Relaxed structures: AuCu2AlS4

In AuCu2AlS4, one Al atom in 4 was replaced by Zn or Cd. All runs used one cell of 32 atoms, in which the atoms and the lattice relaxed.

AuCu2AlS4 (I-42m), relaxed in HSE06:
{"group": "I-42m", "cell": {"a": 5.479, "c": 10.252}, "sites": [["Al", "2b", 0, 0, 0.5], ["Au", "2a", 0, 0, 0], ["Cu", "4d", 0, 0.5, 0.25], ["S", "8i", 0.2349, 0.2349, 0.3707]]}

Zn substituting for Al in AuCu2AlS4 (I-42m), 1 in 4, relaxed in r2SCAN:
{"group": "I-4m2", "cell": {"a": 7.608, "c": 21.026}, "sites": [["Al", "2a", 0, 0, 0], ["Al", "2c", 0, 0.5, 0.25], ["Al", "2d", 0, 0.5, 0.75], ["Au", "4e", 0, 0, 0.2517], ["Au", "4f", 0, 0.5, 0.0032], ["Cu", "16j", 0.2484, 0.251, 0.1249], ["S", "8i", 0, 0.2367, 0.9346], ["S", "8i", 0, 0.2382, 0.4323], ["S", "8i", 0, 0.2636, 0.1847], ["S", "8i", 0, 0.2664, 0.6836], ["Zn", "2b", 0, 0, 0.5]]}

Zn substituting for Al in AuCu2AlS4 (I-42m), 1 in 4, relaxed in PBEsol:
{"group": "I-4m2", "cell": {"a": 7.522, "c": 21.022}, "sites": [["Al", "2a", 0, 0, 0], ["Al", "2c", 0, 0.5, 0.25], ["Al", "2d", 0, 0.5, 0.75], ["Au", "4e", 0, 0, 0.2514], ["Au", "4f", 0, 0.5, 0.0029], ["Cu", "16j", 0.2486, 0.2507, 0.1249], ["S", "8i", 0, 0.2392, 0.4322], ["S", "8i", 0, 0.2393, 0.934], ["S", "8i", 0, 0.2612, 0.1839], ["S", "8i", 0, 0.2638, 0.683], ["Zn", "2b", 0, 0, 0.5]]}

Zn substituting for Al in AuCu2AlS4 (I-42m), 1 in 4, relaxed in HSE06:
{"group": "I-4m2", "cell": {"a": 7.721, "c": 20.637}, "sites": [["Al", "2a", 0, 0, 0], ["Al", "2c", 0, 0.5, 0.25], ["Al", "2d", 0, 0.5, 0.75], ["Au", "4e", 0, 0, 0.253], ["Au", "4f", 0, 0.5, 0.0029], ["Cu", "16j", 0.2475, 0.2511, 0.1251], ["S", "8i", 0, 0.2371, 0.9357], ["S", "8i", 0, 0.2398, 0.433], ["S", "8i", 0, 0.2631, 0.186], ["S", "8i", 0, 0.2665, 0.6846], ["Zn", "2b", 0, 0, 0.5]]}

Cd substituting for Al in AuCu2AlS4 (I-42m), 1 in 4, relaxed in r2SCAN:
{"group": "I-4m2", "cell": {"a": 7.604, "c": 21.398}, "sites": [["Al", "2a", 0, 0, 0], ["Al", "2c", 0, 0.5, 0.25], ["Al", "2d", 0, 0.5, 0.75], ["Au", "4e", 0, 0, 0.2557], ["Au", "4f", 0, 0.5, 0.0015], ["Cd", "2b", 0, 0, 0.5], ["Cu", "16j", 0.2446, 0.2469, 0.1272], ["S", "8i", 0, 0.236, 0.9343], ["S", "8i", 0, 0.256, 0.4262], ["S", "8i", 0, 0.2594, 0.1875], ["S", "8i", 0, 0.2694, 0.6832]]}

Cd substituting for Al in AuCu2AlS4 (I-42m), 1 in 4, relaxed in PBEsol:
{"group": "I-4m2", "cell": {"a": 7.525, "c": 21.339}, "sites": [["Al", "2a", 0, 0, 0], ["Al", "2c", 0, 0.5, 0.25], ["Al", "2d", 0, 0.5, 0.75], ["Au", "4e", 0, 0, 0.2548], ["Au", "4f", 0, 0.5, 0.0015], ["Cd", "2b", 0, 0, 0.5], ["Cu", "16j", 0.2453, 0.2465, 0.127], ["S", "8i", 0, 0.2387, 0.9338], ["S", "8i", 0, 0.2564, 0.4264], ["S", "8i", 0, 0.2574, 0.1866], ["S", "8i", 0, 0.2666, 0.6826]]}

Cd substituting for Al in AuCu2AlS4 (I-42m), 1 in 4, relaxed in HSE06:
{"group": "I-4m2", "cell": {"a": 7.676, "c": 21.206}, "sites": [["Al", "2a", 0, 0, 0], ["Al", "2c", 0, 0.5, 0.25], ["Al", "2d", 0, 0.5, 0.75], ["Au", "4e", 0, 0, 0.2564], ["Au", "4f", 0, 0.5, 0.0006], ["Cd", "2b", 0, 0, 0.5], ["Cu", "16j", 0.2439, 0.2475, 0.1277], ["S", "8i", 0, 0.2357, 0.9347], ["S", "8i", 0, 0.2592, 0.1888], ["S", "8i", 0, 0.2592, 0.4268], ["S", "8i", 0, 0.2689, 0.6844]]}
